Relaxed structures: TaMo2S3Se3

Biaxial strain was applied to TaMo2S3Se3 in the (001) plane. Positive strain is tensile. Indices refer to the conventional cell of the ordered crystal (Cm). The atoms and the rest of the lattice relaxed, so that the only stress is the imposed one.

TaMo2S3Se3 (Cm), relaxed in r2SCAN+D3(BJ) (VASP):
{"group": "Cm", "cell": {"a": 12.623, "b": 3.301, "c": 9.795, "beta": 120.36}, "sites": [["Mo", "2a", 0.1661, 0.5, 0.3336], ["Mo", "2a", 0.3318, 0, 0.6685], ["S", "2a", 0.2782, 0.5, 0.8051], ["S", "2a", 0.4485, 0, 0.1408], ["S", "2a", 0.4931, 0.5, 0.7464], ["Se", "2a", 0.1039, 0, 0.4751], ["Se", "2a", 0.1769, 0.5, 0.08], ["Se", "2a", 0.3385, 0, 0.4161], ["Ta", "2a", 0.4989, 0.5, 0.0004]]}

TaMo2S3Se3 (Cm), +0.5% biaxial strain in the (001) plane, relaxed in r2SCAN+D3(BJ) (VASP):
{"group": "Cm", "cell": {"a": 12.684, "b": 3.318, "c": 9.797, "beta": 120.53}, "sites": [["Mo", "2a", 0.1663, 0.5, 0.3338], ["Mo", "2a", 0.3319, 0, 0.6687], ["S", "2a", 0.2789, 0.5, 0.8052], ["S", "2a", 0.4493, 0, 0.1408], ["S", "2a", 0.4922, 0.5, 0.7462], ["Se", "2a", 0.1046, 0, 0.4751], ["Se", "2a", 0.1761, 0.5, 0.0797], ["Se", "2a", 0.3377, 0, 0.416], ["Ta", "2a", 0.499, 0.5, 0.0006]]}

TaMo2S3Se3 (Cm), +0.5% biaxial strain in the (001) plane, relaxed in rev-vdW-DF2 (VASP):
{"group": "Cm", "cell": {"a": 12.658, "b": 3.316, "c": 9.786, "beta": 120.5}, "sites": [["Mo", "2a", 0.168, 0.5, 0.331], ["Mo", "2a", 0.3338, 0, 0.6663], ["S", "2a", 0.0064, 0, 0.2543], ["S", "2a", 0.0522, 0.5, 0.8587], ["S", "2a", 0.2226, 0, 0.1945], ["Se", "2a", 0.1606, 0.5, 0.5844], ["Se", "2a", 0.322, 0, 0.9205], ["Se", "2a", 0.3972, 0.5, 0.5245], ["Ta", "2a", 0.0011, 0, 0.9997]]}

TaMo2S3Se3 (Cm), +1% biaxial strain in the (001) plane, relaxed in r2SCAN+D3(BJ) (VASP):
{"group": "Cm", "cell": {"a": 12.747, "b": 3.334, "c": 9.798, "beta": 120.7}, "sites": [["Mo", "2a", 0.1664, 0.5, 0.334], ["Mo", "2a", 0.3319, 0, 0.6689], ["S", "2a", 0.2796, 0.5, 0.8053], ["S", "2a", 0.4501, 0, 0.1408], ["S", "2a", 0.4913, 0.5, 0.7458], ["Se", "2a", 0.1053, 0, 0.4751], ["Se", "2a", 0.1753, 0.5, 0.0794], ["Se", "2a", 0.337, 0, 0.4158], ["Ta", "2a", 0.4991, 0.5, 0.0008]]}

TaMo2S3Se3 (Cm), +1% biaxial strain in the (001) plane, relaxed in rev-vdW-DF2 (VASP):
{"group": "Cm", "cell": {"a": 12.721, "b": 3.332, "c": 9.787, "beta": 120.67}, "sites": [["Mo", "2a", 0.168, 0.5, 0.3309], ["Mo", "2a", 0.3336, 0, 0.666], ["S", "2a", 0.0073, 0, 0.2546], ["S", "2a", 0.0514, 0.5, 0.8587], ["S", "2a", 0.2219, 0, 0.1945], ["Se", "2a", 0.1614, 0.5, 0.5846], ["Se", "2a", 0.3229, 0, 0.9208], ["Se", "2a", 0.3964, 0.5, 0.5245], ["Ta", "2a", 0.001, 0, 0.9994]]}

TaMo2S3Se3 (Cm), +1.5% biaxial strain in the (001) plane, relaxed in r2SCAN+D3(BJ) (VASP):
{"group": "Cm", "cell": {"a": 12.81, "b": 3.351, "c": 9.798, "beta": 120.86}, "sites": [["Mo", "2a", 0.1681, 0.5, 0.331], ["Mo", "2a", 0.3334, 0, 0.6657], ["S", "2a", 0.0096, 0, 0.2545], ["S", "2a", 0.0491, 0.5, 0.8591], ["S", "2a", 0.2197, 0, 0.1946], ["Se", "2a", 0.1638, 0.5, 0.5844], ["Se", "2a", 0.3256, 0, 0.9209], ["Se", "2a", 0.3939, 0.5, 0.5248], ["Ta", "2a", 0.0008, 0, 0.999]]}

TaMo2S3Se3 (Cm), +1.5% biaxial strain in the (001) plane, relaxed in rev-vdW-DF2 (VASP):
{"group": "Cm", "cell": {"a": 12.784, "b": 3.349, "c": 9.787, "beta": 120.83}, "sites": [["Mo", "2a", 0.1665, 0.5, 0.3342], ["Mo", "2a", 0.332, 0, 0.6692], ["S", "2a", 0.2789, 0.5, 0.8056], ["S", "2a", 0.4494, 0, 0.1414], ["S", "2a", 0.4917, 0.5, 0.7451], ["Se", "2a", 0.1043, 0, 0.4756], ["Se", "2a", 0.1762, 0.5, 0.0788], ["Se", "2a", 0.3378, 0, 0.4151], ["Ta", "2a", 0.4991, 0.5, 0.0008]]}

TaMo2S3Se3 (Cm), +1.5% biaxial strain in the (001) plane, other dimensions held, relaxed in r2SCAN+D3(BJ) (VASP):
{"group": "Cm", "cell": {"a": 12.811, "b": 3.351, "c": 9.834, "beta": 120.74}, "sites": [["Mo", "2a", 0.1665, 0.5, 0.3341], ["Mo", "2a", 0.3319, 0, 0.669], ["S", "2a", 0.2804, 0.5, 0.8052], ["S", "2a", 0.451, 0, 0.1407], ["S", "2a", 0.4905, 0.5, 0.7459], ["Se", "2a", 0.1062, 0, 0.475], ["Se", "2a", 0.1744, 0.5, 0.0795], ["Se", "2a", 0.3361, 0, 0.416], ["Ta", "2a", 0.4991, 0.5, 0.0008]]}

TaMo2S3Se3 (Cm), +1.5% biaxial strain in the (001) plane, other dimensions held, relaxed in rev-vdW-DF2 (VASP):
{"group": "Cm", "cell": {"a": 12.784, "b": 3.349, "c": 9.822, "beta": 120.69}, "sites": [["Mo", "2a", 0.1664, 0.5, 0.334], ["Mo", "2a", 0.332, 0, 0.6693], ["S", "2a", 0.2789, 0.5, 0.8054], ["S", "2a", 0.4496, 0, 0.1412], ["S", "2a", 0.4918, 0.5, 0.7454], ["Se", "2a", 0.1045, 0, 0.4754], ["Se", "2a", 0.1762, 0.5, 0.0792], ["Se", "2a", 0.3377, 0, 0.4155], ["Ta", "2a", 0.4989, 0.5, 0.0006]]}
